Relaxed structures: NbAg4

Biaxial strain was applied to NbAg4 in the (001) plane. Positive strain is tensile. The atoms and the rest of the lattice relaxed, so that the only stress is the imposed one.

NbAg4 (I4/m), relaxed in BEEF-vdW (VASP):
{"group": "I4/m", "cell": {"a": 6.559, "c": 4.23}, "sites": [["Ag", "8h", 0.1021, 0.7022, 0.5], ["Nb", "2a", 0, 0, 0]]}

NbAg4 (I4/m), relaxed in HISS (our DFT code):
{"group": "I4/m", "cell": {"a": 6.463, "c": 4.172}, "sites": [["Ag", "8h", 0.1022, 0.7015, 0.5], ["Nb", "2a", 0, 0, 0]]}

NbAg4 (I4/m), relaxed in LDA (SIESTA):
{"group": "I4/m", "cell": {"a": 6.297, "c": 4.115}, "sites": [["Ag", "8h", 0.1006, 0.7013, 0.5], ["Nb", "2a", 0, 0, 0]]}

NbAg4 (I4/m), -1% biaxial strain in the (001) plane, relaxed in r2SCAN (our DFT code):
{"group": "I4/m", "cell": {"a": 6.351, "c": 4.254}, "sites": [["Ag", "8h", 0.101, 0.7017, 0.5], ["Nb", "2a", 0, 0, 0]]}

NbAg4 (I4/m), -1% biaxial strain in the (001) plane, relaxed in PBEsol (our DFT code):
{"group": "I4/m", "cell": {"a": 6.282, "c": 4.216}, "sites": [["Ag", "8h", 0.1006, 0.7017, 0.5], ["Nb", "2a", 0, 0, 0]]}

NbAg4 (I4/m), -1% biaxial strain in the (001) plane, relaxed in HSE06 (our DFT code):
{"group": "I4/m", "cell": {"a": 6.353, "c": 4.284}, "sites": [["Ag", "8h", 0.1013, 0.7021, 0.5], ["Nb", "2a", 0, 0, 0]]}

NbAg4 (I4/m), -2% biaxial strain in the (001) plane, relaxed in r2SCAN (our DFT code):
{"group": "I4/m", "cell": {"a": 6.287, "c": 4.312}, "sites": [["Ag", "8h", 0.1002, 0.7016, 0.5], ["Nb", "2a", 0, 0, 0]]}

NbAg4 (I4/m), -2% biaxial strain in the (001) plane, relaxed in PBEsol (our DFT code):
{"group": "I4/m", "cell": {"a": 6.219, "c": 4.271}, "sites": [["Ag", "8h", 0.0998, 0.7016, 0.5], ["Nb", "2a", 0, 0, 0]]}

NbAg4 (I4/m), -2% biaxial strain in the (001) plane, relaxed in HSE06 (our DFT code):
{"group": "I4/m", "cell": {"a": 6.289, "c": 4.337}, "sites": [["Ag", "8h", 0.1005, 0.702, 0.5], ["Nb", "2a", 0, 0, 0]]}

NbAg4 (I4/m), -3% biaxial strain in the (001) plane, relaxed in r2SCAN (our DFT code):
{"group": "I4/m", "cell": {"a": 6.222, "c": 4.366}, "sites": [["Ag", "8h", 0.0993, 0.7015, 0.5], ["Nb", "2a", 0, 0, 0]]}

NbAg4 (I4/m), -3% biaxial strain in the (001) plane, relaxed in PBEsol (our DFT code):
{"group": "I4/m", "cell": {"a": 6.155, "c": 4.323}, "sites": [["Ag", "8h", 0.099, 0.7015, 0.5], ["Nb", "2a", 0, 0, 0]]}

NbAg4 (I4/m), -3% biaxial strain in the (001) plane, relaxed in BEEF-vdW (VASP):
{"group": "I4/m", "cell": {"a": 6.362, "c": 4.406}, "sites": [["Ag", "8h", 0.0999, 0.702, 0.5], ["Nb", "2a", 0, 0, 0]]}

NbAg4 (I4/m), -3% biaxial strain in the (001) plane, relaxed in HSE06 (our DFT code):
{"group": "I4/m", "cell": {"a": 6.225, "c": 4.387}, "sites": [["Ag", "8h", 0.0996, 0.7019, 0.5], ["Nb", "2a", 0, 0, 0]]}

NbAg4 (I4/m), -3% biaxial strain in the (001) plane, relaxed in HISS (our DFT code):
{"group": "I4/m", "cell": {"a": 6.269, "c": 4.352}, "sites": [["Ag", "8h", 0.1, 0.7015, 0.5], ["Nb", "2a", 0, 0, 0]]}

NbAg4 (I4/m), -3% biaxial strain in the (001) plane, relaxed in LDA (SIESTA):
{"group": "I4/m", "cell": {"a": 6.108, "c": 4.284}, "sites": [["Ag", "8h", 0.0983, 0.7012, 0.5], ["Nb", "2a", 0, 0, 0]]}

NbAg4 (I4/m), -3% biaxial strain in the (001) plane, other dimensions held, relaxed in r2SCAN (our DFT code):
{"group": "I4/m", "cell": {"a": 6.222, "c": 4.193}, "sites": [["Ag", "8h", 0.1001, 0.701, 0.5], ["Nb", "2a", 0, 0, 0]]}

NbAg4 (I4/m), -3% biaxial strain in the (001) plane, other dimensions held, relaxed in PBEsol (our DFT code):
{"group": "I4/m", "cell": {"a": 6.155, "c": 4.156}, "sites": [["Ag", "8h", 0.0999, 0.701, 0.5], ["Nb", "2a", 0, 0, 0]]}

NbAg4 (I4/m), -3% biaxial strain in the (001) plane, other dimensions held, relaxed in HSE06 (our DFT code):
{"group": "I4/m", "cell": {"a": 6.225, "c": 4.226}, "sites": [["Ag", "8h", 0.1003, 0.7014, 0.5], ["Nb", "2a", 0, 0, 0]]}
